Relaxed structures: InGa2AlP4

In InGa2AlP4, one In atom in 4 was replaced by Ge or Pb. All runs used one cell of 32 atoms, in which the atoms and the lattice relaxed.

InGa2AlP4 (Pmm2), relaxed in BEEF-vdW (VASP):
{"group": "Pmm2", "cell": {"a": 3.971, "b": 3.976, "c": 11.293}, "sites": [["Al", "1d", 0.5, 0.5, 0.7405], ["Ga", "1a", 0, 0, 0.5006], ["Ga", "1d", 0.5, 0.5, 0.2598], ["In", "1a", 0, 0, 0.9995], ["P", "1b", 0, 0.5, 0.1405], ["P", "1b", 0, 0.5, 0.6216], ["P", "1c", 0.5, 0, 0.3801], ["P", "1c", 0.5, 0, 0.8574]]}

InGa2AlP4 (Pmm2), relaxed in r2SCAN+rVV10 (our DFT code):
{"group": "Pmm2", "cell": {"a": 3.919, "b": 3.925, "c": 11.148}, "sites": [["Al", "1d", 0.5, 0.5, 0.7403], ["Ga", "1a", 0, 0, 0.4996], ["Ga", "1d", 0.5, 0.5, 0.26], ["In", "1a", 0, 0, 0.0004], ["P", "1b", 0, 0.5, 0.1413], ["P", "1b", 0, 0.5, 0.6199], ["P", "1c", 0.5, 0, 0.3797], ["P", "1c", 0.5, 0, 0.8587]]}

InGa2AlP4 (Pmm2), relaxed in HSE06 (our DFT code):
{"group": "Pmm2", "cell": {"a": 3.934, "b": 3.938, "c": 11.186}, "sites": [["Al", "1c", 0.5, 0, 0.7407], ["Ga", "1b", 0, 0.5, 0.5001], ["Ga", "1c", 0.5, 0, 0.2595], ["In", "1b", 0, 0.5, 0], ["P", "1a", 0, 0, 0.1403], ["P", "1a", 0, 0, 0.6207], ["P", "1d", 0.5, 0.5, 0.3797], ["P", "1d", 0.5, 0.5, 0.859]]}

InGa2AlP4 (Pmm2), relaxed in LDA (CP2K):
{"group": "Pmm2", "cell": {"a": 3.893, "b": 3.901, "c": 11.061}, "sites": [["Al", "1d", 0.5, 0.5, 0.7406], ["Ga", "1a", 0, 0, 0.4998], ["Ga", "1d", 0.5, 0.5, 0.2598], ["In", "1a", 0, 0, 0.0003], ["P", "1b", 0, 0.5, 0.141], ["P", "1b", 0, 0.5, 0.6202], ["P", "1c", 0.5, 0, 0.3796], ["P", "1c", 0.5, 0, 0.8587]]}

Ge substituting for In in InGa2AlP4 (Pmm2), 1 in 4, relaxed in r2SCAN (our DFT code):
{"group": "Fmm2", "cell": {"a": 7.853, "b": 15.655, "c": 22.284}, "sites": [["Al", "16e", 0.2488, 0.1241, 0.1292], ["Ga", "4a", 0, 0, 0.2506], ["Ga", "4a", 0, 0, 0.7503], ["Ga", "8c", 0, 0.2499, 0.2497], ["Ga", "16e", 0.249, 0.1245, 0.8706], ["Ge", "4a", 0, 0, 0.999], ["In", "4a", 0, 0, 0.5012], ["In", "8c", 0, 0.2479, 0.9996], ["P", "8b", 0.25, 0.25, 0.1888], ["P", "8b", 0.25, 0.25, 0.4294], ["P", "8c", 0, 0.1188, 0.068], ["P", "8c", 0, 0.1247, 0.3109], ["P", "8c", 0, 0.1249, 0.8103], ["P", "8c", 0, 0.1268, 0.5708], ["P", "8d", 0.2447, 0, 0.9322], ["P", "8d", 0.2499, 0, 0.1902]]}

Ge substituting for In in InGa2AlP4 (Pmm2), 1 in 4, relaxed in PBEsol (our DFT code):
{"group": "Fmm2", "cell": {"a": 7.836, "b": 15.611, "c": 22.201}, "sites": [["Al", "16e", 0.2485, 0.124, 0.1291], ["Ga", "4a", 0, 0, 0.2507], ["Ga", "4a", 0, 0, 0.7504], ["Ga", "8c", 0, 0.2499, 0.2496], ["Ga", "16e", 0.249, 0.1246, 0.8707], ["Ge", "4a", 0, 0, 0.9985], ["In", "4a", 0, 0, 0.5013], ["In", "8c", 0, 0.2478, 0.9997], ["P", "8b", 0.25, 0.25, 0.1888], ["P", "8b", 0.25, 0.25, 0.4296], ["P", "8c", 0, 0.1183, 0.0676], ["P", "8c", 0, 0.1248, 0.3111], ["P", "8c", 0, 0.125, 0.8104], ["P", "8c", 0, 0.1269, 0.5706], ["P", "8d", 0.2449, 0, 0.9324], ["P", "8d", 0.2498, 0, 0.1904]]}

Ge substituting for In in InGa2AlP4 (Pmm2), 1 in 4, relaxed in BEEF-vdW (VASP):
{"group": "Fmm2", "cell": {"a": 7.928, "b": 15.809, "c": 22.522}, "sites": [["Al", "16e", 0.2491, 0.1243, 0.8708], ["Ga", "4a", 0, 0, 0.2502], ["Ga", "4a", 0, 0, 0.75], ["Ga", "8c", 0, 0.25, 0.7507], ["Ga", "16e", 0.2494, 0.1246, 0.1294], ["Ge", "4a", 0, 0, 0.0005], ["In", "4a", 0, 0, 0.4987], ["In", "8c", 0, 0.248, 0.9999], ["P", "8b", 0.25, 0.25, 0.0702], ["P", "8b", 0.25, 0.25, 0.3118], ["P", "8c", 0, 0.1197, 0.9309], ["P", "8c", 0, 0.1249, 0.6895], ["P", "8c", 0, 0.125, 0.1898], ["P", "8c", 0, 0.1265, 0.4287], ["P", "8d", 0.2451, 0, 0.0678], ["P", "8d", 0.2499, 0, 0.8106]]}

Ge substituting for In in InGa2AlP4 (Pmm2), 1 in 4, relaxed in r2SCAN+rVV10 (our DFT code):
{"group": "Fmm2", "cell": {"a": 7.831, "b": 15.609, "c": 22.216}, "sites": [["Al", "16e", 0.2487, 0.124, 0.1292], ["Ga", "4a", 0, 0, 0.2506], ["Ga", "4a", 0, 0, 0.7503], ["Ga", "8c", 0, 0.2499, 0.2497], ["Ga", "16e", 0.2489, 0.1245, 0.8706], ["Ge", "4a", 0, 0, 0.9988], ["In", "4a", 0, 0, 0.5012], ["In", "8c", 0, 0.2478, 0.9996], ["P", "8b", 0.25, 0.25, 0.1888], ["P", "8b", 0.25, 0.25, 0.4294], ["P", "8c", 0, 0.1185, 0.0678], ["P", "8c", 0, 0.1247, 0.311], ["P", "8c", 0, 0.1249, 0.8103], ["P", "8c", 0, 0.1269, 0.5708], ["P", "8d", 0.2444, 0, 0.9323], ["P", "8d", 0.2499, 0, 0.1903]]}

Ge substituting for In in InGa2AlP4 (Pmm2), 1 in 4, relaxed in HSE06 (our DFT code):
{"group": "Fmm2", "cell": {"a": 7.848, "b": 15.662, "c": 22.33}, "sites": [["Al", "16e", 0.2489, 0.1241, 0.1291], ["Ga", "4a", 0, 0, 0.2503], ["Ga", "4a", 0, 0, 0.7501], ["Ga", "8c", 0, 0.2498, 0.2495], ["Ga", "16e", 0.2489, 0.1246, 0.8709], ["Ge", "4a", 0, 0, 0.999], ["In", "4a", 0, 0, 0.5013], ["In", "8c", 0, 0.2478, 0.9997], ["P", "8b", 0.25, 0.25, 0.1885], ["P", "8b", 0.25, 0.25, 0.4299], ["P", "8c", 0, 0.1187, 0.0678], ["P", "8c", 0, 0.1245, 0.311], ["P", "8c", 0, 0.1249, 0.8103], ["P", "8c", 0, 0.1269, 0.5705], ["P", "8d", 0.2441, 0, 0.9327], ["P", "8d", 0.2499, 0, 0.1898]]}

Ge substituting for In in InGa2AlP4 (Pmm2), 1 in 4, relaxed in LDA (CP2K):
{"group": "Fmm2", "cell": {"a": 7.781, "b": 15.513, "c": 22.02}, "sites": [["Al", "16e", 0.2486, 0.124, 0.129], ["Ga", "4a", 0, 0, 0.2507], ["Ga", "4a", 0, 0, 0.7502], ["Ga", "8c", 0, 0.2498, 0.2497], ["Ga", "16e", 0.2485, 0.1245, 0.8708], ["Ge", "4a", 0, 0, 0.9989], ["In", "4a", 0, 0, 0.5014], ["In", "8c", 0, 0.2479, 0.9996], ["P", "8b", 0.25, 0.25, 0.1886], ["P", "8b", 0.25, 0.25, 0.4295], ["P", "8c", 0, 0.118, 0.0673], ["P", "8c", 0, 0.1245, 0.3112], ["P", "8c", 0, 0.1249, 0.8103], ["P", "8c", 0, 0.127, 0.5708], ["P", "8d", 0.2432, 0, 0.9329], ["P", "8d", 0.2497, 0, 0.1901]]}

Pb substituting for In in InGa2AlP4 (Pmm2), 1 in 4, relaxed in r2SCAN (our DFT code):
{"group": "Fmm2", "cell": {"a": 7.89, "b": 15.75, "c": 22.551}, "sites": [["Al", "16e", 0.2488, 0.1257, 0.631], ["Ga", "4a", 0, 0, 0.2501], ["Ga", "4a", 0, 0, 0.7507], ["Ga", "8c", 0, 0.2498, 0.7498], ["Ga", "16e", 0.2478, 0.1262, 0.3688], ["In", "4a", 0, 0, 0.5014], ["In", "8c", 0, 0.2494, 0.4998], ["P", "8b", 0.25, 0.25, 0.1906], ["P", "8b", 0.25, 0.25, 0.4295], ["P", "8c", 0, 0.1252, 0.8103], ["P", "8c", 0, 0.1252, 0.5712], ["P", "8c", 0, 0.1263, 0.3089], ["P", "8c", 0, 0.1305, 0.0744], ["P", "8d", 0.234, 0, 0.4254], ["P", "8d", 0.2495, 0, 0.6903], ["Pb", "4a", 0, 0, 0.9984]]}

Pb substituting for In in InGa2AlP4 (Pmm2), 1 in 4, relaxed in PBEsol (our DFT code):
{"group": "Fmm2", "cell": {"a": 7.871, "b": 15.71, "c": 22.456}, "sites": [["Al", "16e", 0.2487, 0.1256, 0.3691], ["Ga", "4a", 0, 0, 0.2493], ["Ga", "4a", 0, 0, 0.7498], ["Ga", "8c", 0, 0.2497, 0.2502], ["Ga", "16e", 0.2479, 0.1263, 0.6311], ["In", "4a", 0, 0, 0.4983], ["In", "8c", 0, 0.2495, 0.5003], ["P", "8b", 0.25, 0.25, 0.0705], ["P", "8b", 0.25, 0.25, 0.3094], ["P", "8c", 0, 0.1252, 0.1896], ["P", "8c", 0, 0.1255, 0.429], ["P", "8c", 0, 0.1262, 0.691], ["P", "8c", 0, 0.1303, 0.9261], ["P", "8d", 0.2339, 0, 0.5744], ["P", "8d", 0.2495, 0, 0.3095], ["Pb", "4a", 0, 0, 0.0018]]}

Pb substituting for In in InGa2AlP4 (Pmm2), 1 in 4, relaxed in BEEF-vdW (VASP):
{"group": "Fmm2", "cell": {"a": 7.973, "b": 15.923, "c": 22.792}, "sites": [["Al", "16e", 0.2487, 0.1258, 0.631], ["Ga", "4a", 0, 0, 0.2496], ["Ga", "4a", 0, 0, 0.7501], ["Ga", "8c", 0, 0.2498, 0.7494], ["Ga", "16e", 0.2478, 0.1261, 0.3688], ["In", "4a", 0, 0, 0.5017], ["In", "8c", 0, 0.2493, 0.5002], ["P", "8b", 0.25, 0.25, 0.19], ["P", "8b", 0.25, 0.25, 0.4297], ["P", "8c", 0, 0.1251, 0.81], ["P", "8c", 0, 0.1252, 0.5718], ["P", "8c", 0, 0.1262, 0.3086], ["P", "8c", 0, 0.131, 0.0752], ["P", "8d", 0.2345, 0, 0.4257], ["P", "8d", 0.2496, 0, 0.6895], ["Pb", "4a", 0, 0, 0.9992]]}

Pb substituting for In in InGa2AlP4 (Pmm2), 1 in 4, relaxed in r2SCAN+rVV10 (our DFT code):
{"group": "Fmm2", "cell": {"a": 7.868, "b": 15.702, "c": 22.489}, "sites": [["Al", "16e", 0.2488, 0.1256, 0.631], ["Ga", "4a", 0, 0, 0.2502], ["Ga", "4a", 0, 0, 0.7508], ["Ga", "8c", 0, 0.2497, 0.7498], ["Ga", "16e", 0.2478, 0.1263, 0.3688], ["In", "4a", 0, 0, 0.5015], ["In", "8c", 0, 0.2495, 0.4998], ["P", "8b", 0.25, 0.25, 0.1907], ["P", "8b", 0.25, 0.25, 0.4294], ["P", "8c", 0, 0.1252, 0.8103], ["P", "8c", 0, 0.1253, 0.5712], ["P", "8c", 0, 0.1263, 0.3089], ["P", "8c", 0, 0.1302, 0.0743], ["P", "8d", 0.2337, 0, 0.4253], ["P", "8d", 0.2494, 0, 0.6905], ["Pb", "4a", 0, 0, 0.9981]]}

Pb substituting for In in InGa2AlP4 (Pmm2), 1 in 4, relaxed in HSE06 (our DFT code):
{"group": "Fmm2", "cell": {"a": 7.894, "b": 15.765, "c": 22.565}, "sites": [["Al", "16e", 0.2489, 0.1257, 0.6308], ["Ga", "4a", 0, 0, 0.2499], ["Ga", "4a", 0, 0, 0.7505], ["Ga", "8c", 0, 0.2497, 0.7496], ["Ga", "16e", 0.2475, 0.1262, 0.3691], ["In", "4a", 0, 0, 0.5018], ["In", "8c", 0, 0.2495, 0.5], ["P", "8b", 0.25, 0.25, 0.1903], ["P", "8b", 0.25, 0.25, 0.4299], ["P", "8c", 0, 0.1251, 0.8104], ["P", "8c", 0, 0.1254, 0.571], ["P", "8c", 0, 0.1262, 0.3089], ["P", "8c", 0, 0.13, 0.074], ["P", "8d", 0.2336, 0, 0.4259], ["P", "8d", 0.2494, 0, 0.69], ["Pb", "4a", 0, 0, 0.9982]]}

Pb substituting for In in InGa2AlP4 (Pmm2), 1 in 4, relaxed in LDA (CP2K):
{"group": "Fmm2", "cell": {"a": 7.815, "b": 15.594, "c": 22.27}, "sites": [["Al", "16e", 0.249, 0.1254, 0.6307], ["Ga", "4a", 0, 0, 0.2503], ["Ga", "4a", 0, 0, 0.7507], ["Ga", "8c", 0, 0.2498, 0.7497], ["Ga", "16e", 0.2483, 0.1262, 0.3691], ["In", "4a", 0, 0, 0.5018], ["In", "8c", 0, 0.2497, 0.4998], ["P", "8b", 0.25, 0.25, 0.1902], ["P", "8b", 0.25, 0.25, 0.4296], ["P", "8c", 0, 0.1252, 0.8103], ["P", "8c", 0, 0.1257, 0.5712], ["P", "8c", 0, 0.1261, 0.3093], ["P", "8c", 0, 0.1286, 0.0733], ["P", "8d", 0.2362, 0, 0.4264], ["P", "8d", 0.2496, 0, 0.6904], ["Pb", "4a", 0, 0, 0.998]]}
